Relaxed structures: MnN

The crystal structure of MnN was changed from wurtzite to zinc blende, NiAs type or rocksalt. The composition was held, and the atoms and the lattice relaxed within each structure's symmetry.

MnN (P63mc), spin-polarized, unstable to distortion according to a learned potential, relaxed in PBE (VASP):
{"group": "P6_3mc", "cell": {"a": 2.961, "c": 5.25}, "sites": [["Mn", "2b", "1/3", "2/3", 0.4886], ["N", "2b", "1/3", "2/3", 0.1334]]}

MnN (P63/mmc), spin-polarized, not the ground state, relaxed in PBEsol (Quantum ESPRESSO):
{"group": "P6_3/mmc", "cell": {"a": 2.741, "c": 4.89}, "sites": [["Mn", "2a", 0, 0, 0], ["N", "2c", "1/3", "2/3", 0.25]]}

MnN (Fm-3m), spin-polarized, not the ground state, relaxed in PBE (VASP):
{"group": "Fm-3m", "cell": {"a": 4.115}, "sites": [["Mn", "4a", 0, 0, 0], ["N", "4b", 0, 0, 0.5]]}
